Relaxed structures: PtPdSi2

In PtPdSi2, one Si atom in 16 (site 1 of 2) was replaced by Zn, Ga or Ge. All runs used one cell of 32 atoms, in which the atoms and the lattice relaxed.

Zn substituting for Si (site 1 of 2) in PtPdSi2 (Pmn21), 1 in 16, relaxed in LDA (VASP):
32
Lattice="0 5.5383 5.9821 0 -5.5396 5.9834 7.0163 -5.539 0.0006" pbc="T T T"
Pd 1.754 -1.386 1.169
Pt 5.235 -4.163 1.822
Si 7.008 -5.907 2.542
Si 5.267 -2.355 3.449
Si 1.754 -2.349 3.513
Pd 6.93 -4.093 4.092
Pd 3.531 -4.157 4.156
Pt 3.5 -6.904 4.843
Pt 6.98 -6.944 4.829
Pt 3.544 -1.405 4.829
Pt 0.008 4.174 4.842
Si 1.754 -5.167 5.508
Si 5.298 -5.169 5.509
Zn 1.754 0.391 5.475
Si 5.226 0.37 5.509
Si 0.044 2.334 6.429
Si 3.464 2.334 6.429
Si 7.015 -8.71 6.47
Si 3.509 -3.171 6.47
Pd 5.254 -6.942 7.132
Pd 5.271 -1.403 7.132
Pd 1.754 -1.447 7.17
Pt 1.754 -4.19 7.84
Pt 5.29 -4.164 7.805
Pt 1.754 1.42 7.891
Si 3.516 -5.908 8.525
Si 0.026 -0.366 8.475
Si 3.482 -0.366 8.475
Si 5.258 -2.356 9.432
Si 1.754 -2.394 9.465
Pd 6.994 -4.157 10.139
Pd 3.594 -4.093 10.075

Ga substituting for Si (site 1 of 2) in PtPdSi2 (Pmn21), 1 in 16, relaxed in LDA (VASP):
32
Lattice="0 5.5532 5.9805 0 -5.5513 5.9787 7.0289 -5.5523 -0.0009" pbc="T T T"
Si 3.495 -3.185 0.467
Pd 1.757 -1.392 1.16
Pt 5.253 -4.174 1.828
Si 7.022 -5.922 2.524
Si 1.757 -2.362 3.495
Si 5.278 -2.365 3.451
Pd 3.527 -4.162 4.147
Pd 6.963 -4.117 4.103
Pt 6.997 -6.958 4.825
Pt 3.508 -6.923 4.836
Pt 3.546 -1.406 4.826
Pt 0.006 4.182 4.838
Si 1.757 -5.176 5.503
Si 5.29 -5.18 5.502
Ga 1.757 0.382 5.471
Si 5.254 0.373 5.503
Si 0.02 2.368 6.448
Si -0.001 -3.182 6.464
Si 3.515 -3.182 6.464
Pd 5.269 -6.956 7.126
Pd 5.274 -1.403 7.127
Pd 1.757 -1.436 7.155
Pt 1.757 -4.186 7.835
Pt 5.29 -4.173 7.807
Pt 1.757 1.413 7.869
Si 3.521 -5.921 8.504
Si 0.018 -0.368 8.479
Si 3.497 -0.368 8.479
Si 5.266 -2.364 9.431
Si 1.757 -2.387 9.456
Pd 7.016 -4.161 10.127
Pd 3.58 -4.116 10.083

Ge substituting for Si (site 1 of 2) in PtPdSi2 (Pmn21), 1 in 16, relaxed in LDA (VASP):
32
Lattice="0 5.5695 5.9717 0 -5.5685 5.9707 7.0414 -5.569 -0.0005" pbc="T T T"
Si 3.515 -3.175 0.482
Pd 1.76 -1.4 1.152
Pt 5.261 -4.188 1.832
Si 7.035 -5.94 2.509
Si 1.76 -2.369 3.485
Si 5.29 -2.379 3.452
Pd 3.523 -4.173 4.138
Pd 6.984 -4.137 4.103
Pt 7.004 -6.981 4.819
Pt 3.512 -6.95 4.827
Pt 3.558 -1.412 4.819
Pt 0.009 4.188 4.828
Si 1.76 -5.192 5.496
Si 5.282 -5.196 5.492
Ge 1.76 0.385 5.466
Si 5.28 0.373 5.492
Si 7.037 -8.769 6.453
Si 3.525 -3.2 6.454
Si 0.005 2.395 6.454
Pd 5.281 -6.977 7.117
Pd 1.76 -1.43 7.136
Pd 5.281 -1.408 7.118
Pt 1.76 -4.193 7.821
Pt 5.301 -4.188 7.803
Pt 1.76 1.415 7.852
Si 3.528 -5.94 8.48
Si 0.012 -0.372 8.474
Si 3.508 -0.372 8.474
Si 1.76 -2.387 9.434
Si 5.272 -2.378 9.423
Pd 7.039 -4.172 10.109
Pd 3.578 -4.137 10.075
